Sn2CP4 (Aea2)

This crystal was derived from Si2CN4 (Aea2) by replacing Si by Sn, then replacing N by P.

We optimised the atoms and lattice with plane-wave r2SCAN in our DFT code, keeping the symmetry. We then ran the hybrid HSE06 (our DFT code) on the result. For comparison we relaxed it with PBEsol (our DFT code).

Computing times, on virtual CPUs of a shared AMD EPYC server
Method | k-points | One run
r2SCAN (our DFT code) | 4×5×5 | 90 s on 1 CPU
r2SCAN (VASP) | 4×5×5 | not given
PBEsol (our DFT code) | 4×5×5 | 53 s on 1 CPU
LAK (VASP) | 4×5×5 | not given
HSE06 (our DFT code) | 4×5×5 | 76 s on 6 CPUs
HISS (our DFT code) | 2×3×3 | 56 s on 2 CPUs
One run is the wall time to compute the 14-atom cell from scratch, at fixed geometry with those k-points, plus any analysis of its bands, orbitals and charges, which differs between methods.

An atom moved by 1.1 Å as the cell relaxed, so its bonds may not be those that it was built with. The formation energy's elemental references include diamond-cubic C and orthorhombic P. The density of states is a broadened average over interpolated bands, and can be 20% or more from the value at the Fermi level itself.

Band gap (eV): r2SCAN gives 0.23, HSE06 gives 0.58, PBEsol gives 0.00
Formation energy (eV/atom): r2SCAN gives 0.387, PBEsol gives 0.425
Volume per atom (Å³): r2SCAN gives 25.85, PBEsol gives 23.68
Bulk modulus (GPa): PBEsol gives 22
Density of states within 0.4 eV of E_F (states/eV per atom): PBEsol gives 0.24

VdW-DF2 in the program VASP disagrees on the volume per atom, giving 28.90 Å³. Local-orbital vdW-DF2 in the program SIESTA disagrees on the volume per atom, giving 28.79 Å³.

At 0 K, PBEsol finds no imaginary vibration at the zone centre, though the machine-learned potential PET-OMat-S finds almost no stiffness against one strain. In r2SCAN it is unstable against its elements.

data_Sn2CP4
_symmetry_space_group_name_H-M 'Aea2'
_symmetry_Int_Tables_number 41
_cell_length_a 6.858
_cell_length_b 16.207
_cell_length_c 6.512
_cell_angle_alpha 90
_cell_angle_beta 90
_cell_angle_gamma 90
loop_
_atom_site_label
_atom_site_fract_x
_atom_site_fract_y
_atom_site_fract_z
C1 0 0 0.1228
P1 0.3791 0.4141 0.1548
P2 0.4352 0.17 0.0642
Sn1 0.4174 0.1919 0.4525